Relaxed structures: TiTaSi4

The amount of Sc in TiTaSi4 was varied, by putting it in place of one Ta atom in cells of 36 and 24 atoms. In each cell the atoms and the lattice relaxed.

Sc substituting for Ta in TiTaSi4 (F222), 16.7% Sc, relaxed in r2SCAN (VASP):
{"group": "C222", "cell": {"a": 8.594, "b": 14.462, "c": 8.316}, "sites": [["Sc", "2c", 0, 0.5, 0.5], ["Si", "4i", 0, 0, 0.3386], ["Si", "4j", 0, 0.5, 0.1569], ["Si", "4k", 0.25, 0.25, 0.5957], ["Si", "4k", 0.25, 0.25, 0.9034], ["Si", "8l", 0.0001, 0.3326, 0.3377], ["Si", "8l", 0.0008, 0.1665, 0.8377], ["Si", "8l", 0.2476, 0.0831, 0.4087], ["Si", "8l", 0.2493, 0.4166, 0.0951], ["Ta", "2a", 0, 0, 0], ["Ta", "4g", 0, 0.3328, 0], ["Ta", "4h", 0, 0.1669, 0.5], ["Ti", "4k", 0.25, 0.25, 0.2484], ["Ti", "8l", 0.2498, 0.0838, 0.7501]]}

Sc substituting for Ta in TiTaSi4 (F222), 16.7% Sc, relaxed in PBEsol (VASP):
{"group": "C222", "cell": {"a": 8.578, "b": 14.405, "c": 8.259}, "sites": [["Sc", "2c", 0, 0.5, 0.5], ["Si", "4i", 0, 0, 0.3375], ["Si", "4j", 0, 0.5, 0.159], ["Si", "4k", 0.25, 0.25, 0.5938], ["Si", "4k", 0.25, 0.25, 0.9054], ["Si", "8l", 0.0001, 0.3329, 0.3367], ["Si", "8l", 0.0006, 0.1666, 0.8366], ["Si", "8l", 0.2482, 0.0828, 0.4104], ["Si", "8l", 0.2494, 0.4165, 0.0934], ["Ta", "2a", 0, 0, 0], ["Ta", "4g", 0, 0.3328, 0], ["Ta", "4h", 0, 0.1668, 0.5], ["Ti", "4k", 0.25, 0.25, 0.2487], ["Ti", "8l", 0.2498, 0.0838, 0.7503]]}

Sc substituting for Ta in TiTaSi4 (F222), 25% Sc, relaxed in r2SCAN (VASP):
{"group": "I222", "cell": {"a": 8.32, "b": 8.611, "c": 9.667}, "sites": [["Sc", "2c", 0, 0, 0.5], ["Si", "4e", 0.1625, 0.5, 0.5], ["Si", "4f", 0.1567, 0.5, 0], ["Si", "8k", 0.0919, 0.2529, 0.625], ["Si", "8k", 0.0954, 0.2503, 0.1245], ["Si", "8k", 0.1631, 0.0013, 0.7523], ["Ta", "2a", 0, 0, 0], ["Ta", "4j", 0, 0.5, 0.2496], ["Ti", "8k", 0.2488, 0.249, 0.3742]]}

Sc substituting for Ta in TiTaSi4 (F222), 25% Sc, relaxed in PBEsol (VASP):
{"group": "I222", "cell": {"a": 8.263, "b": 8.59, "c": 9.626}, "sites": [["Sc", "2c", 0, 0, 0.5], ["Si", "4e", 0.1635, 0.5, 0.5], ["Si", "4f", 0.1588, 0.5, 0], ["Si", "8k", 0.0901, 0.2521, 0.6244], ["Si", "8k", 0.0935, 0.2503, 0.1248], ["Si", "8k", 0.164, 0.0011, 0.7515], ["Ta", "2a", 0, 0, 0], ["Ta", "4j", 0, 0.5, 0.2498], ["Ti", "8k", 0.2492, 0.2493, 0.3742]]}
